Relaxed structures: SiO2

A uniaxial stress strained SiO2 along [100]. Positive strain is tensile. The atoms and the rest of the lattice relaxed, so that the only stress is the imposed one.

SiO2 (I41/amd), -0.8% uniaxial strain along [100], relaxed in PBE (VASP):
{"group": "Imma", "cell": {"a": 3.497, "b": 3.529, "c": 8.558}, "sites": [["O", "4e", 0, 0.25, 0.0825], ["O", "4e", 0, 0.25, 0.6674], ["Si", "4e", 0, 0.25, 0.8755]]}

SiO2 (I41/amd), -1.6% uniaxial strain along [100], relaxed in PBE (VASP):
{"group": "Imma", "cell": {"a": 3.469, "b": 3.533, "c": 8.585}, "sites": [["O", "4e", 0, 0.25, 0.0822], ["O", "4e", 0, 0.25, 0.6676], ["Si", "4e", 0, 0.25, 0.8759]]}

SiO2 (I41/amd), -2.4% uniaxial strain along [100], relaxed in PBE (VASP):
{"group": "Imma", "cell": {"a": 3.441, "b": 3.537, "c": 8.614}, "sites": [["O", "4e", 0, 0.25, 0.082], ["O", "4e", 0, 0.25, 0.6677], ["Si", "4e", 0, 0.25, 0.8765]]}

SiO2 (I41/amd), -2.4% uniaxial strain along [100], other dimensions held, relaxed in PBE (VASP):
{"group": "Imma", "cell": {"a": 3.441, "b": 3.525, "c": 8.534}, "sites": [["O", "4e", 0, 0.25, 0.083], ["O", "4e", 0, 0.25, 0.6668], ["Si", "4e", 0, 0.25, 0.8763]]}
